Ti2V2Mn2FeCo (P4mm)

This crystal was modelled from TiVMnFe (P4mm; itself made from VFe by substitution) by replacing 50% of the Fe by Co in an ordered pattern.

Structure relaxed by PBEsol in the program VASP. Relaxed separately: the machine-learned potential SevenNet-0.

Computing times, on virtual CPUs of a shared server
Method | k-points | One run
PBEsol (VASP) | 10×10×7 | 2.8 min on 8 CPUs
SevenNet-0 | n/a | under 1 s on 1 CPU
One run is the wall time to compute the 8-atom cell from scratch, at fixed geometry with those k-points, plus any analysis of its bands, orbitals and charges, which differs between methods.

The density of states is a broadened average over interpolated bands, and can be 20% or more from the value at the Fermi level itself. The formation energy's elemental references include antiferromagnetic fcc Mn. The spins were started parallel, and another order may lie lower.

The crystal is tetragonal (P4mm). Its primitive cell in extended XYZ format, in Å:
8
Lattice="0 4.0715 0 0 0 4.0715 5.7679 0 0" pbc="T T T"
Ti 4.335 0 2.036
Ti 4.335 2.036 0
V 1.411 0 2.036
V 1.411 2.036 0
Mn 0.074 0 0
Mn 0.056 2.036 2.036
Co 2.852 0 0
Fe 2.83 2.036 2.036

At 0 K, SevenNet-0 finds no imaginary vibration in a supercell of 64 atoms.

Property | PBEsol | SevenNet-0
Formation energy (eV/atom) | −0.336 | −0.334
Spin moment per atom (μB) | 0.08 | n/a
Volume per atom (Å³) | 11.95 | 12.39
Bulk modulus (GPa) | n/a | 211
Density of states at E_F (states/eV per atom) | 0.63 | n/a

It has no band gap in PBEsol.